Computed properties of RbMg4SbBi2 (P4/mmm)

RbMg4SbBi2 was modelled from CsMg4SbBi2 (P4/mmm) by replacing Cs by Rb.

Method
The geometry is from r2SCAN (our DFT code, 500 eV cutoff) under symmetry constraints. Single-point runs followed with the hybrid HSE06 (VASP). Values from PBEsol (our DFT code) and the machine-learned potential SevenNet-l3i5 follow a separate relaxation.

Computing times, on virtual CPUs of a shared AMD EPYC server
Method | k-points | One run
r2SCAN (our DFT code) | 5×5×2 | 29 s on 1 CPU
PBEsol (our DFT code) | 5×5×2 | 20 s on 1 CPU
r2SCAN+D3(BJ)-ATM (our DFT code) | 5×5×2 | 25 s on 1 CPU
HLE17 (VASP) | 5×5×2 | not given
HISS (our DFT code) | 3×3×1 | 33 s on 1 CPU
HSE06 (VASP) | 3×3×1 | not given
SevenNet-l3i5 | n/a | under 1 s on 1 CPU
One run is the wall time to compute the 8-atom cell from scratch, at fixed geometry with those k-points, plus any analysis of its bands, orbitals and charges, which differs between methods.

Spin-orbit coupling is left out of the properties listed below, though the crystal holds Bi and Sb.

Structure
Tetragonal, P4/mmm (No. 123), with a = 4.762 Å, c = 11.354 Å
Mg 4i (0, 1/2, 0.3397)
Sb 1b (0, 0, 1/2)
Rb 1a (0, 0, 0)
Bi 2h (1/2, 1/2, 0.1957)

Properties
Property | r2SCAN | HSE06 | PBEsol | SevenNet-l3i5
Band gap (eV) | 1.14 | 1.28 | 0.68 | n/a
Formation energy (eV/atom) | −0.531 | n/a | −0.402 | −0.362
Volume per atom (Å³) | 32.18 | n/a | 31.33 | 32.60
Bulk modulus (GPa) | n/a | n/a | 23 | 18
Harmonic-mean hole mass (m_e) | 0.49 | n/a | 0.41 | n/a
Shear modulus (GPa) | n/a | n/a | 13 | 5
Debye temperature from elasticity (K) | n/a | n/a | 170 | 114
Highest TO phonon at Γ (cm⁻¹) | 268 | n/a | 263 | 209

In r2SCAN the valence edge is mainly Bi p and Sb p. Local-orbital LDA in the program SIESTA disagrees on the harmonic-mean hole mass, giving 0.18 m_e.

Stability
At 0 K, r2SCAN finds no imaginary vibration at the zone centre.